Monoclinic Sn2Cd2SeSTe2 from first principles

Sn2Cd2SeSTe2 was built from SnGeSTe (Pm; itself made from GeTe by substitution) by replacing 50% of the S by Se in an ordered pattern, then replacing Ge by Cd.

How was it computed?
r2SCAN+rVV10: meta-GGA DFT (VASP), gave the structure
rev-vdW-DF2: plane-wave DFT (VASP), relaxed for itself

Computing times, on virtual CPUs of a shared AMD EPYC server
Method | k-points | One run
r2SCAN+rVV10 (VASP) | 9×10×4 | 5.1 min on 8 CPUs
rev-vdW-DF2 (VASP) | 9×10×4 | 2.5 min on 8 CPUs
HSE06 (VASP) | 8×10×4 | 93 min on 16 CPUs
One run is the wall time to compute the 8-atom cell from scratch, at fixed geometry with those k-points, plus any analysis of its bands, orbitals and charges, which differs between methods. HSE06 (VASP) takes its exact exchange from every second k-point along each axis.

An atom moved by 1.2 Å as the cell relaxed, so its bonds may not be those that it was built with. The formation energy's elemental references include the S8 molecule. The density of states is a broadened average over interpolated bands, and can be 20% or more from the value at the Fermi level itself.

Where are the atoms?
The crystal is monoclinic (Pm). Its primitive cell in extended XYZ format, in Å:
8
Lattice="0 -0.0392 4.3436 4.2551 0 0 0 11.8296 0.111" pbc="T T T"
Se 2.128 7.593 0.932
S 0 10.229 3.248
Cd 2.128 4.653 1.118
Cd 2.128 10.239 1.691
Sn 0 7.601 3.383
Sn 0 1.273 3.214
Te 2.128 1.234 0.974
Te 0 4.341 3.258

What does the calculation predict?
Formation energy (eV/atom): r2SCAN+rVV10 gives −0.434, rev-vdW-DF2 gives −0.390
Volume per atom (Å³): r2SCAN+rVV10 gives 27.33, rev-vdW-DF2 gives 27.70
Density of states within 0.4 eV of E_F (states/eV per atom): r2SCAN+rVV10 gives 0.17, rev-vdW-DF2 gives 0.20

It has no band gap in r2SCAN+rVV10. It has none in HSE06 either.